Crystal record: Mg2Ru2Ga3 (C2/m)

Mg2Ru2Ga3 was modelled from Mg2Ir2Ga3 (C2/m) by replacing Ir by Ru.

Method
r2SCAN: meta-GGA DFT (VASP), gave the structure
PET-OMat-S: machine-learned potential, relaxed for itself

Computing times, on virtual CPUs of a shared AMD EPYC server
Method | k-points | One run
r2SCAN (VASP) | 11×11×6 | not given
PET-OMat-S | n/a | under 1 s on 1 CPU
PBEsol+DMFT (w2dynamics) | 10×10×6 | 10 min on 8 CPUs
One run is the wall time to compute the 7-atom cell from scratch, at fixed geometry with those k-points, plus any analysis of its bands, orbitals and charges, which differs between methods. DMFT's k-points and times are for primitive cells, which can have fewer atoms, and one run covers its bands and all the iterations of its loop.

The density of states is a broadened average over interpolated bands, and can be 20% or more from the value at the Fermi level itself.

Structure
The crystal is monoclinic (C2/m). Its primitive cell in extended XYZ format, in Å:
7
Lattice="-1.9039 -4.7211 0.141 1.9039 -4.7211 0.141 0 2.2809 6.2619" pbc="T T T"
Mg 0 -3.027 1.594
Mg 0 -4.135 4.95
Ga 0 0 0
Ga 0 -0.356 2.803
Ga 0 -6.805 3.741
Ru 0 -1.416 5.169
Ru 0 -5.745 1.375

Stability
At 0 K, PET-OMat-S finds almost no stiffness against one strain.

Properties
Property | Method and value
Formation energy (eV/atom) | r2SCAN gives −0.256, PET-OMat-S gives −0.224
Volume per atom (Å³) | r2SCAN gives 16.26, PET-OMat-S gives 16.98
Density of states at E_F (states/eV per atom) | r2SCAN gives 0.44

It has no band gap in r2SCAN, and the states at the Fermi level are mainly Ru d. Dynamical mean-field theory (PBEsol+DMFT in w2dynamics; U = 4.7 eV and J = 0.62 eV on Ru d) describes the paramagnet at 600 K. Such results depend on U and J. The paramagnet is a Fermi liquid. It has a mass enhancement of 1.2 and no large unscreened d moment.